Relaxed structures: ScGeSb3Te7

In ScGeSb3Te7, one Te atom in 28 (site 6 of 7) was replaced by Cl, Br or Bi. All runs used one cell of 48 atoms, in which the atoms and the lattice relaxed.

ScGeSb3Te7 (P3m1), relaxed in r2SCAN+rVV10:
{"group": "P3m1", "cell": {"a": 4.234, "c": 24.103}, "sites": [["Ge", "1c", "2/3", "1/3", 0.4989], ["Sb", "1a", 0, 0, 0.6515], ["Sb", "1a", 0, 0, 0.9191], ["Sb", "1b", "1/3", "2/3", 0.0849], ["Sc", "1b", "1/3", "2/3", 0.3473], ["Te", "1a", 0, 0, 0.1552], ["Te", "1a", 0, 0, 0.4235], ["Te", "1b", "1/3", "2/3", 0.5654], ["Te", "1b", "1/3", "2/3", 0.8471], ["Te", "1c", "2/3", "1/3", 0.0002], ["Te", "1c", "2/3", "1/3", 0.2854], ["Te", "1c", "2/3", "1/3", 0.7214]]}

ScGeSb3Te7 (P3m1), relaxed in rVV10:
{"group": "P3m1", "cell": {"a": 4.324, "c": 24.08}, "sites": [["Ge", "1c", "2/3", "1/3", 0.5011], ["Sb", "1a", 0, 0, 0.0827], ["Sb", "1a", 0, 0, 0.3441], ["Sb", "1b", "1/3", "2/3", 0.913], ["Sc", "1b", "1/3", "2/3", 0.6555], ["Te", "1a", 0, 0, 0.5802], ["Te", "1a", 0, 0, 0.8419], ["Te", "1b", "1/3", "2/3", 0.1564], ["Te", "1b", "1/3", "2/3", 0.4336], ["Te", "1c", "2/3", "1/3", 0.0006], ["Te", "1c", "2/3", "1/3", 0.2733], ["Te", "1c", "2/3", "1/3", 0.7176]]}

Cl substituting for Te (site 6 of 7) in ScGeSb3Te7 (P3m1), 1 in 28, relaxed in r2SCAN+rVV10:
{"group": "P3m1", "cell": {"a": 8.474, "c": 23.987}, "sites": [["Cl", "1a", 0, 0, 0.9981], ["Ge", "1a", 0, 0, 0.5009], ["Ge", "3d", 0.0003, 0.5002, 0.5013], ["Sb", "1b", "1/3", "2/3", 0.9145], ["Sb", "1c", "2/3", "1/3", 0.0798], ["Sb", "1c", "2/3", "1/3", 0.3489], ["Sb", "3d", 0.1653, 0.3306, 0.0803], ["Sb", "3d", 0.1665, 0.333, 0.3494], ["Sb", "3d", 0.3308, 0.1654, 0.9133], ["Sc", "1b", "1/3", "2/3", 0.6535], ["Sc", "3d", 0.3335, 0.1667, 0.6534], ["Te", "1a", 0, 0, 0.2794], ["Te", "1a", 0, 0, 0.7158], ["Te", "1b", "1/3", "2/3", 0.1466], ["Te", "1b", "1/3", "2/3", 0.4354], ["Te", "1c", "2/3", "1/3", 0.5777], ["Te", "1c", "2/3", "1/3", 0.8469], ["Te", "3d", 0.0001, 0.5001, 0.9988], ["Te", "3d", 0.001, 0.5005, 0.2793], ["Te", "3d", 0.1668, 0.3335, 0.5778], ["Te", "3d", 0.1669, 0.3338, 0.8427], ["Te", "3d", 0.3336, 0.1668, 0.4353], ["Te", "3d", 0.3344, 0.1672, 0.153], ["Te", "3d", 0.5001, 0.0002, 0.7162]]}

Cl substituting for Te (site 6 of 7) in ScGeSb3Te7 (P3m1), 1 in 28, relaxed in rVV10:
{"group": "P3m1", "cell": {"a": 8.642, "c": 24.066}, "sites": [["Cl", "1a", 0, 0, 0.9972], ["Ge", "1a", 0, 0, 0.5016], ["Ge", "3d", 0.0002, 0.5001, 0.5017], ["Sb", "1b", "1/3", "2/3", 0.9129], ["Sb", "1c", "2/3", "1/3", 0.0817], ["Sb", "1c", "2/3", "1/3", 0.3445], ["Sb", "3d", 0.1647, 0.3295, 0.0818], ["Sb", "3d", 0.1665, 0.3329, 0.345], ["Sb", "3d", 0.3308, 0.1654, 0.9124], ["Sc", "1b", "1/3", "2/3", 0.6561], ["Sc", "3d", 0.3337, 0.1668, 0.6561], ["Te", "1a", 0, 0, 0.2741], ["Te", "1a", 0, 0, 0.7181], ["Te", "1b", "1/3", "2/3", 0.1495], ["Te", "1b", "1/3", "2/3", 0.434], ["Te", "1c", "2/3", "1/3", 0.5806], ["Te", "1c", "2/3", "1/3", 0.8447], ["Te", "3d", 0.0003, 0.5001, 0], ["Te", "3d", 0.0009, 0.5004, 0.2739], ["Te", "3d", 0.1665, 0.333, 0.8411], ["Te", "3d", 0.1668, 0.3337, 0.5811], ["Te", "3d", 0.3334, 0.1667, 0.434], ["Te", "3d", 0.334, 0.167, 0.156], ["Te", "3d", 0.5002, 0.0004, 0.7186]]}

Br substituting for Te (site 6 of 7) in ScGeSb3Te7 (P3m1), 1 in 28, relaxed in r2SCAN+rVV10:
{"group": "P3m1", "cell": {"a": 8.486, "c": 24.007}, "sites": [["Br", "1a", 0, 0, 0.9981], ["Ge", "1a", 0, 0, 0.501], ["Ge", "3d", 0.0002, 0.5001, 0.5012], ["Sb", "1b", "1/3", "2/3", 0.9148], ["Sb", "1c", "2/3", "1/3", 0.0791], ["Sb", "1c", "2/3", "1/3", 0.3496], ["Sb", "3d", 0.1665, 0.333, 0.3496], ["Sb", "3d", 0.1672, 0.3343, 0.082], ["Sb", "3d", 0.3345, 0.1673, 0.9118], ["Sc", "1b", "1/3", "2/3", 0.6532], ["Sc", "3d", 0.3333, 0.1666, 0.6532], ["Te", "1a", 0, 0, 0.2797], ["Te", "1a", 0, 0, 0.7155], ["Te", "1b", "1/3", "2/3", 0.1497], ["Te", "1b", "1/3", "2/3", 0.4354], ["Te", "1c", "2/3", "1/3", 0.5775], ["Te", "1c", "2/3", "1/3", 0.8441], ["Te", "3d", 0.0003, 0.5002, 0.2798], ["Te", "3d", 0.0004, 0.5002, 0.9989], ["Te", "3d", 0.1668, 0.3336, 0.5776], ["Te", "3d", 0.1672, 0.3345, 0.8425], ["Te", "3d", 0.3333, 0.1667, 0.4354], ["Te", "3d", 0.3351, 0.1676, 0.1531], ["Te", "3d", 0.5001, 0.0002, 0.7157]]}

Br substituting for Te (site 6 of 7) in ScGeSb3Te7 (P3m1), 1 in 28, relaxed in rVV10:
{"group": "P3m1", "cell": {"a": 8.66, "c": 24.053}, "sites": [["Br", "1a", 0, 0, 0.9983], ["Ge", "1a", 0, 0, 0.5016], ["Ge", "3d", 0.0003, 0.5001, 0.5014], ["Sb", "1b", "1/3", "2/3", 0.913], ["Sb", "1c", "2/3", "1/3", 0.081], ["Sb", "1c", "2/3", "1/3", 0.3455], ["Sb", "3d", 0.1664, 0.3328, 0.3451], ["Sb", "3d", 0.167, 0.334, 0.0837], ["Sb", "3d", 0.3345, 0.1673, 0.9108], ["Sc", "1b", "1/3", "2/3", 0.6557], ["Sc", "3d", 0.3336, 0.1668, 0.6557], ["Te", "1a", 0, 0, 0.2742], ["Te", "1a", 0, 0, 0.7177], ["Te", "1b", "1/3", "2/3", 0.1527], ["Te", "1b", "1/3", "2/3", 0.434], ["Te", "1c", "2/3", "1/3", 0.5806], ["Te", "1c", "2/3", "1/3", 0.842], ["Te", "3d", 0.0005, 0.5003, 0.0001], ["Te", "3d", 0.1669, 0.3337, 0.5809], ["Te", "3d", 0.1669, 0.3339, 0.8407], ["Te", "3d", 0.3331, 0.1666, 0.4341], ["Te", "3d", 0.3348, 0.1674, 0.1563], ["Te", "3d", 0.5001, 0.0002, 0.7181], ["Te", "3d", 0.5001, 0.0002, 0.2745]]}

Bi substituting for Te (site 6 of 7) in ScGeSb3Te7 (P3m1), 1 in 28, relaxed in r2SCAN+rVV10:
{"group": "P3m1", "cell": {"a": 8.451, "c": 24.0}, "sites": [["Bi", "1a", 0, 0, 0.0014], ["Ge", "1a", 0, 0, 0.4999], ["Ge", "3d", 0.5002, 0.0004, 0.5006], ["Sb", "1b", "1/3", "2/3", 0.9155], ["Sb", "1c", "2/3", "1/3", 0.083], ["Sb", "1c", "2/3", "1/3", 0.3453], ["Sb", "3d", 0.166, 0.332, 0.0812], ["Sb", "3d", 0.1671, 0.3341, 0.3466], ["Sb", "3d", 0.3313, 0.1657, 0.916], ["Sc", "1b", "1/3", "2/3", 0.6529], ["Sc", "3d", 0.3332, 0.1666, 0.653], ["Te", "1a", 0, 0, 0.2767], ["Te", "1a", 0, 0, 0.7156], ["Te", "1b", "1/3", "2/3", 0.1588], ["Te", "1b", "1/3", "2/3", 0.4341], ["Te", "1c", "2/3", "1/3", 0.577], ["Te", "1c", "2/3", "1/3", 0.8436], ["Te", "3d", 0.0016, 0.5008, 0.2754], ["Te", "3d", 0.1666, 0.3332, 0.5769], ["Te", "3d", 0.1666, 0.3333, 0.8447], ["Te", "3d", 0.3324, 0.1662, 0.1544], ["Te", "3d", 0.3337, 0.1668, 0.4338], ["Te", "3d", 0.5001, 0.0001, 0.7156], ["Te", "3d", 0.5001, 0.0002, 0.0006]]}

Bi substituting for Te (site 6 of 7) in ScGeSb3Te7 (P3m1), 1 in 28, relaxed in rVV10:
{"group": "P3m1", "cell": {"a": 8.636, "c": 24.025}, "sites": [["Bi", "1a", 0, 0, 0.0019], ["Ge", "1a", 0, 0, 0.5], ["Ge", "3d", 0.5005, 0.001, 0.5009], ["Sb", "1b", "1/3", "2/3", 0.9136], ["Sb", "1c", "2/3", "1/3", 0.0851], ["Sb", "1c", "2/3", "1/3", 0.341], ["Sb", "3d", 0.1661, 0.3321, 0.0821], ["Sb", "3d", 0.1673, 0.3347, 0.3428], ["Sb", "3d", 0.3312, 0.1656, 0.913], ["Sc", "1b", "1/3", "2/3", 0.6556], ["Sc", "3d", 0.3329, 0.1664, 0.6558], ["Te", "1a", 0, 0, 0.2725], ["Te", "1a", 0, 0, 0.7188], ["Te", "1b", "1/3", "2/3", 0.1623], ["Te", "1b", "1/3", "2/3", 0.4339], ["Te", "1c", "2/3", "1/3", 0.5814], ["Te", "1c", "2/3", "1/3", 0.8402], ["Te", "3d", 0.0023, 0.5012, 0.2705], ["Te", "3d", 0.1666, 0.3332, 0.5814], ["Te", "3d", 0.167, 0.3339, 0.8414], ["Te", "3d", 0.332, 0.166, 0.1572], ["Te", "3d", 0.3338, 0.1669, 0.4333], ["Te", "3d", 0.5001, 0.0002, 0.7186], ["Te", "3d", 0.5002, 0.0004, 0.0009]]}
